Tetragonal Ba2AgSbO6 from first principles

The starting structure is a calculated one from the Alexandria database (agm004940832).

How was it computed?
We optimised the atoms and lattice with plane-wave HSE06 in our DFT code, keeping the symmetry. For comparison we relaxed it with r2SCAN (our DFT code) and the machine-learned potential SevenNet-0+D3(BJ).

Computing times, on virtual CPUs of a shared AMD EPYC server
Method | k-points | One run
HSE06 (our DFT code) | 7×7×7 | 45 s on 6 CPUs
r2SCAN (our DFT code) | 7×7×7 | 67 s on 1 CPU
revTPSS (VASP) | 7×7×7 | not given
HLE17 (VASP) | 7×7×7 | not given
SCAN0 (VASP) | 3×3×3 | not given
SevenNet-0+D3(BJ) | n/a | under 1 s on 1 CPU
One run is the wall time to compute the 10-atom cell from scratch, at fixed geometry with those k-points, plus any analysis of its bands, orbitals and charges, which differs between methods. Semilocal runs correct the energies, forces and stresses of SCAN0 (VASP) for a coarse k-mesh, and a single run's time leaves them out.

Spin-orbit coupling is left out of the properties listed below, though the crystal holds Sb.

What does the calculation predict?
Property | HSE06 | r2SCAN | SevenNet-0+D3(BJ)
Band gap (eV) | 2.07 | 1.00 | n/a
Formation energy (eV/atom) | −1.671 | −1.904 | −1.810
Volume per atom (Å³) | 14.51 | 14.60 | 14.87
Bulk modulus (GPa) | n/a | n/a | 97

In HSE06 the gap is indirect. SCAN0 typically makes a semiconductor's gap 0.7 eV too wide. The hybrid SCAN0 in the program VASP disagrees on the band gap, giving 3.03 eV.

What is known of its stability?
At 0 K, PBEsol in our DFT code finds no imaginary vibration at the zone centre.

Where are the atoms?
The crystal is tetragonal (I4/m). Its primitive cell in JSON:
{"lattice_angstrom": [[4.6527, 0.0, 3.9488], [4.6527, 0.0, -3.9488], [-4.6527, 3.9488, 0.0]], "species": ["O", "O", "O", "O", "O", "O", "Ag", "Sb", "Ba", "Ba"], "fractional": [[0.293, 0.293, 0.0], [0.707, 0.707, 0.0], [0.2992, 0.1979, 0.497], [0.7008, 0.8021, 0.503], [0.1979, 0.7008, 0.8987], [0.8021, 0.2992, 0.1013], [0.0, 0.0, 0.0], [0.5, 0.5, 0.0], [0.75, 0.25, 0.5], [0.25, 0.75, 0.5]]}